Relaxed structures: GeSi2

Biaxial strain was applied to GeSi2 in the (0001) plane. Positive strain is tensile. Indices refer to the conventional cell of the ordered crystal (P-3m1). On the cubic axes of the simpler crystal in which Si and Ge aren't told apart, (0001) is of the type {111}. The atoms and the rest of the lattice relaxed, so that the only stress is the imposed one.

GeSi2 (P-3m1), relaxed in WC (GPAW):
{"group": "P-3m1", "cell": {"a": 3.901, "c": 9.543}, "sites": [["Ge", "2d", "1/3", "2/3", 0.2081], ["Si", "2c", 0, 0, 0.1227], ["Si", "2d", "1/3", "2/3", 0.4606]]}

GeSi2 (P-3m1), relaxed in SCAN+rVV10 (VASP):
{"group": "P-3m1", "cell": {"a": 3.878, "c": 9.492}, "sites": [["Ge", "2d", "1/3", "2/3", 0.2082], ["Si", "2c", 0, 0, 0.1231], ["Si", "2d", "1/3", "2/3", 0.4603]]}

GeSi2 (P-3m1), -3% biaxial strain in the (0001) plane, relaxed in r2SCAN (VASP):
{"group": "P-3m1", "cell": {"a": 3.779, "c": 9.648}, "sites": [["Ge", "2d", "1/3", "2/3", 0.2102], ["Si", "2c", 0, 0, 0.1212], ["Si", "2d", "1/3", "2/3", 0.4585]]}

GeSi2 (P-3m1), -3% biaxial strain in the (0001) plane, relaxed in PBEsol (VASP):
{"group": "P-3m1", "cell": {"a": 3.776, "c": 9.651}, "sites": [["Ge", "2d", "1/3", "2/3", 0.2104], ["Si", "2c", 0, 0, 0.1211], ["Si", "2d", "1/3", "2/3", 0.4583]]}

GeSi2 (P-3m1), -3% biaxial strain in the (0001) plane, relaxed in WC (GPAW):
{"group": "P-3m1", "cell": {"a": 3.784, "c": 9.676}, "sites": [["Ge", "2d", "1/3", "2/3", 0.2104], ["Si", "2c", 0, 0, 0.1208], ["Si", "2d", "1/3", "2/3", 0.4587]]}

GeSi2 (P-3m1), -3% biaxial strain in the (0001) plane, relaxed in SCAN+rVV10 (VASP):
{"group": "P-3m1", "cell": {"a": 3.762, "c": 9.613}, "sites": [["Ge", "2d", "1/3", "2/3", 0.2102], ["Si", "2c", 0, 0, 0.1213], ["Si", "2d", "1/3", "2/3", 0.4584]]}

GeSi2 (P-3m1), -1.5% biaxial strain in the (0001) plane, relaxed in r2SCAN (VASP):
{"group": "P-3m1", "cell": {"a": 3.838, "c": 9.588}, "sites": [["Ge", "2d", "1/3", "2/3", 0.209], ["Si", "2c", 0, 0, 0.1221], ["Si", "2d", "1/3", "2/3", 0.4595]]}

GeSi2 (P-3m1), -1.5% biaxial strain in the (0001) plane, relaxed in PBEsol (VASP):
{"group": "P-3m1", "cell": {"a": 3.835, "c": 9.585}, "sites": [["Ge", "2d", "1/3", "2/3", 0.2092], ["Si", "2c", 0, 0, 0.1221], ["Si", "2d", "1/3", "2/3", 0.4594]]}

GeSi2 (P-3m1), -1.5% biaxial strain in the (0001) plane, relaxed in WC (GPAW):
{"group": "P-3m1", "cell": {"a": 3.843, "c": 9.607}, "sites": [["Ge", "2d", "1/3", "2/3", 0.2092], ["Si", "2c", 0, 0, 0.1218], ["Si", "2d", "1/3", "2/3", 0.4597]]}

GeSi2 (P-3m1), -1.5% biaxial strain in the (0001) plane, relaxed in SCAN+rVV10 (VASP):
{"group": "P-3m1", "cell": {"a": 3.82, "c": 9.558}, "sites": [["Ge", "2d", "1/3", "2/3", 0.2093], ["Si", "2c", 0, 0, 0.1223], ["Si", "2d", "1/3", "2/3", 0.4594]]}

GeSi2 (P-3m1), +1.5% biaxial strain in the (0001) plane, relaxed in r2SCAN (VASP):
{"group": "P-3m1", "cell": {"a": 3.954, "c": 9.483}, "sites": [["Ge", "2d", "1/3", "2/3", 0.2071], ["Si", "2c", 0, 0, 0.1236], ["Si", "2d", "1/3", "2/3", 0.4611]]}

GeSi2 (P-3m1), +1.5% biaxial strain in the (0001) plane, relaxed in PBEsol (VASP):
{"group": "P-3m1", "cell": {"a": 3.951, "c": 9.466}, "sites": [["Ge", "2d", "1/3", "2/3", 0.207], ["Si", "2c", 0, 0, 0.1238], ["Si", "2d", "1/3", "2/3", 0.4612]]}

GeSi2 (P-3m1), +1.5% biaxial strain in the (0001) plane, relaxed in WC (GPAW):
{"group": "P-3m1", "cell": {"a": 3.96, "c": 9.484}, "sites": [["Ge", "2d", "1/3", "2/3", 0.207], ["Si", "2c", 0, 0, 0.1236], ["Si", "2d", "1/3", "2/3", 0.4615]]}

GeSi2 (P-3m1), +1.5% biaxial strain in the (0001) plane, relaxed in SCAN+rVV10 (VASP):
{"group": "P-3m1", "cell": {"a": 3.936, "c": 9.435}, "sites": [["Ge", "2d", "1/3", "2/3", 0.2068], ["Si", "2c", 0, 0, 0.1238], ["Si", "2d", "1/3", "2/3", 0.4609]]}

GeSi2 (P-3m1), +3% biaxial strain in the (0001) plane, relaxed in r2SCAN (VASP):
{"group": "P-3m1", "cell": {"a": 4.013, "c": 9.437}, "sites": [["Ge", "2d", "1/3", "2/3", 0.2062], ["Si", "2c", 0, 0, 0.1243], ["Si", "2d", "1/3", "2/3", 0.4618]]}

GeSi2 (P-3m1), +3% biaxial strain in the (0001) plane, relaxed in PBEsol (VASP):
{"group": "P-3m1", "cell": {"a": 4.01, "c": 9.413}, "sites": [["Ge", "2d", "1/3", "2/3", 0.206], ["Si", "2c", 0, 0, 0.1246], ["Si", "2d", "1/3", "2/3", 0.462]]}

GeSi2 (P-3m1), +3% biaxial strain in the (0001) plane, relaxed in WC (GPAW):
{"group": "P-3m1", "cell": {"a": 4.018, "c": 9.429}, "sites": [["Ge", "2d", "1/3", "2/3", 0.206], ["Si", "2c", 0, 0, 0.1243], ["Si", "2d", "1/3", "2/3", 0.4622]]}

GeSi2 (P-3m1), +3% biaxial strain in the (0001) plane, relaxed in SCAN+rVV10 (VASP):
{"group": "P-3m1", "cell": {"a": 3.994, "c": 9.391}, "sites": [["Ge", "2d", "1/3", "2/3", 0.2057], ["Si", "2c", 0, 0, 0.1244], ["Si", "2d", "1/3", "2/3", 0.4615]]}

GeSi2 (P-3m1), +3% biaxial strain in the (0001) plane, other dimensions held, relaxed in r2SCAN (VASP):
{"group": "P-3m1", "cell": {"a": 4.013, "c": 9.532}, "sites": [["Ge", "2d", "1/3", "2/3", 0.2066], ["Si", "2c", 0, 0, 0.1238], ["Si", "2d", "1/3", "2/3", 0.4613]]}

GeSi2 (P-3m1), +3% biaxial strain in the (0001) plane, other dimensions held, relaxed in PBEsol (VASP):
{"group": "P-3m1", "cell": {"a": 4.01, "c": 9.523}, "sites": [["Ge", "2d", "1/3", "2/3", 0.2066], ["Si", "2c", 0, 0, 0.124], ["Si", "2d", "1/3", "2/3", 0.4614]]}

GeSi2 (P-3m1), +3% biaxial strain in the (0001) plane, other dimensions held, relaxed in WC (GPAW):
{"group": "P-3m1", "cell": {"a": 4.018, "c": 9.543}, "sites": [["Ge", "2d", "1/3", "2/3", 0.2066], ["Si", "2c", 0, 0, 0.1237], ["Si", "2d", "1/3", "2/3", 0.4616]]}

GeSi2 (P-3m1), +3% biaxial strain in the (0001) plane, other dimensions held, relaxed in SCAN+rVV10 (VASP):
{"group": "P-3m1", "cell": {"a": 3.994, "c": 9.492}, "sites": [["Ge", "2d", "1/3", "2/3", 0.2059], ["Si", "2c", 0, 0, 0.1238], ["Si", "2d", "1/3", "2/3", 0.461]]}
